Relaxed structures: GeSi7

In GeSi7, every Ge atom was replaced by C or Pb. Each began in the structure of GeSi7, and the atoms and the lattice relaxed within its symmetry.

PbSi7 (Pm), held on the lattice of GeSi7, relaxed in r2SCAN:
{"group": "Pm", "cell": {"a": 6.366, "b": 3.854, "c": 6.663, "beta": 90.03}, "sites": [["Pb", "1b", 0.9305, 0.5, 0.1628], ["Si", "1a", 0.0786, 0, 0.3602], ["Si", "1a", 0.4381, 0, 0.3405], ["Si", "1a", 0.5712, 0, 0.668], ["Si", "1a", 0.9377, 0, 0.6703], ["Si", "1b", 0.0751, 0.5, 0.8077], ["Si", "1b", 0.4397, 0.5, 0.8257], ["Si", "1b", 0.5291, 0.5, 0.1648]]}

PbSi7 (Pm), held on the lattice of GeSi7, relaxed in PBEsol:
{"group": "Pm", "cell": {"a": 6.35, "b": 3.849, "c": 6.652, "beta": 90.0}, "sites": [["Pb", "1b", 0.9302, 0.5, 0.1619], ["Si", "1a", 0.0792, 0, 0.3615], ["Si", "1a", 0.4392, 0, 0.3411], ["Si", "1a", 0.571, 0, 0.6684], ["Si", "1a", 0.9368, 0, 0.6714], ["Si", "1b", 0.0759, 0.5, 0.8062], ["Si", "1b", 0.4404, 0.5, 0.825], ["Si", "1b", 0.5274, 0.5, 0.1645]]}
